Relaxed structures: NbMo2TiN4

The amount of W in NbMo2TiN4 was varied, by putting it in place of one Mo atom (site 2 of 2) in cells of 32 and 16 atoms. In each cell the atoms and the lattice relaxed.

NbMo2TiN4 (P2/m), relaxed in r2SCAN (VASP):
{"group": "P2/m", "cell": {"a": 4.982, "b": 2.873, "c": 5.662, "beta": 90.0}, "sites": [["Mo", "1c", 0, 0, 0.5], ["Mo", "1h", 0.5, 0.5, 0.5], ["N", "2m", 0.3371, 0, 0.7564], ["N", "2n", 0.1708, 0.5, 0.2486], ["Nb", "1a", 0, 0, 0], ["Ti", "1e", 0.5, 0.5, 0]]}

NbMo2TiN4 (P2/m), relaxed in PBEsol (Quantum ESPRESSO):
{"group": "P2/m", "cell": {"a": 4.931, "b": 2.845, "c": 5.635, "beta": 90.02}, "sites": [["Mo", "1c", 0, 0, 0.5], ["Mo", "1h", 0.5, 0.5, 0.5], ["N", "2m", 0.3371, 0, 0.2467], ["N", "2n", 0.1705, 0.5, 0.7493], ["Nb", "1a", 0, 0, 0], ["Ti", "1e", 0.5, 0.5, 0]]}

W substituting for Mo (site 2 of 2) in NbMo2TiN4 (P2/m), 12.5% W, relaxed in r2SCAN (VASP):
{"group": "C2/m", "cell": {"a": 9.96, "b": 11.483, "c": 7.543, "beta": 131.29}, "sites": [["Mo", "2d", 0, 0.5, 0.5], ["Mo", "4h", 0, 0.2506, 0.5], ["Mo", "8j", 0.2493, 0.3753, 0.5001], ["N", "4i", 0.0382, 0, 0.2497], ["N", "4i", 0.039, 0.5, 0.2488], ["N", "8j", 0.0392, 0.2498, 0.2489], ["N", "8j", 0.2085, 0.124, 0.7548], ["N", "8j", 0.2095, 0.3749, 0.756], ["Nb", "4g", 0, 0.1254, 0], ["Nb", "4g", 0, 0.3749, 0], ["Ti", "4e", 0.25, 0.25, 0], ["Ti", "4i", 0.2492, 0.5, 0.9984], ["W", "2c", 0, 0, 0.5]]}

W substituting for Mo (site 2 of 2) in NbMo2TiN4 (P2/m), 12.5% W, relaxed in PBEsol (Quantum ESPRESSO):
{"group": "C2/m", "cell": {"a": 9.861, "b": 11.381, "c": 7.491, "beta": 131.15}, "sites": [["Mo", "2d", 0, 0.5, 0.5], ["Mo", "4h", 0, 0.2507, 0.5], ["Mo", "8j", 0.2492, 0.3751, 0.5001], ["N", "4i", 0.0395, 0, 0.2513], ["N", "4i", 0.0402, 0.5, 0.2509], ["N", "8j", 0.0402, 0.2499, 0.2507], ["N", "8j", 0.2074, 0.1243, 0.7524], ["N", "8j", 0.208, 0.3749, 0.7531], ["Nb", "4g", 0, 0.1253, 0], ["Nb", "4g", 0, 0.3751, 0], ["Ti", "4e", 0.25, 0.25, 0], ["Ti", "4i", 0.2494, 0.5, 0.9987], ["W", "2c", 0, 0, 0.5]]}

W substituting for Mo (site 2 of 2) in NbMo2TiN4 (P2/m), 25% W, relaxed in r2SCAN (VASP):
{"group": "C2/m", "cell": {"a": 9.954, "b": 5.741, "c": 7.546, "beta": 131.25}, "sites": [["Mo", "2d", 0, 0.5, 0.5], ["Mo", "4f", 0.25, 0.25, 0.5], ["N", "4i", 0.2097, 0, 0.2488], ["N", "4i", 0.2114, 0.5, 0.2493], ["N", "8j", 0.0465, 0.2478, 0.755], ["Nb", "4g", 0, 0.2491, 0], ["Ti", "4i", 0.2495, 0.5, 0.9982], ["W", "2c", 0, 0, 0.5]]}

W substituting for Mo (site 2 of 2) in NbMo2TiN4 (P2/m), 25% W, relaxed in PBEsol (Quantum ESPRESSO):
{"group": "C2/m", "cell": {"a": 9.859, "b": 5.692, "c": 7.494, "beta": 131.12}, "sites": [["Mo", "2d", 0, 0.5, 0.5], ["Mo", "4f", 0.25, 0.25, 0.5], ["N", "4i", 0.2105, 0, 0.2506], ["N", "4i", 0.2116, 0.5, 0.2509], ["N", "8j", 0.0452, 0.2484, 0.7526], ["Nb", "4g", 0, 0.2493, 0], ["Ti", "4i", 0.2494, 0.5, 0.9984], ["W", "2c", 0, 0, 0.5]]}
